Tetragonal NaYSn2O6 from first principles

The starting structure is that of CaTiO3 (Pm-3m), with Ti replaced by Sn and Ca replaced by equal parts of Na and Y in one ordered arrangement.

Method
Structure relaxed by PBEsol in the program VASP. Also run on that structure: the hybrid HSE06@PBE (GPAW). Relaxed separately: the machine-learned potential SevenNet-l3i5.

Computing times, on virtual CPUs of a shared server
Method | k-points | One run
PBEsol (VASP) | 8×8×4 | not given
HSE06@PBE (GPAW) | 5×5×2 | 4 min on 4 CPUs
SevenNet-l3i5 | n/a | under 1 s on 1 CPU
One run is the wall time to compute the 10-atom cell from scratch, at fixed geometry with those k-points, plus any analysis of its bands, orbitals and charges, which differs between methods.

A machine-learned potential finds that this structure, once disturbed, distorts and gains at least 149 meV per atom. In PBEsol, the valence edge lies off the points of symmetry and was only roughly located, which at times puts the hole mass 10% or more off.

Properties
Property | Method and value
Band gap (eV) | PBEsol gives 1.57, HSE06@PBE gives 3.25
Formation energy (eV/atom) | PBEsol gives −2.100, SevenNet-l3i5 gives −1.983
Volume per atom (Å³) | PBEsol gives 12.86, SevenNet-l3i5 gives 13.23
Bulk modulus (GPa) | SevenNet-l3i5 gives 153
Harmonic-mean electron mass (m_e) | PBEsol gives 0.231
Harmonic-mean hole mass (m_e) | PBEsol gives 1.54

In PBEsol the gap is indirect; the valence edge is mainly O p; the conduction edge is mainly Sn s and O s.

Stability
At 0 K, SevenNet-l3i5 finds it unstable, with imaginary vibration at the zone centre (down to 124i cm⁻¹).

Structure
The crystal is tetragonal (P4/mmm). Its primitive cell in extended XYZ format, in Å:
10
Lattice="3.9821 0 0 0 3.9821 0 0 0 8.1078" pbc="T T T"
O 1.991 0 6.419
O 0 1.991 6.419
O 0 0 0
O 1.991 0 1.689
O 0 1.991 1.689
O 0 0 4.054
Na 1.991 1.991 4.054
Y 1.991 1.991 0
Sn 0 0 6.066
Sn 0 0 2.042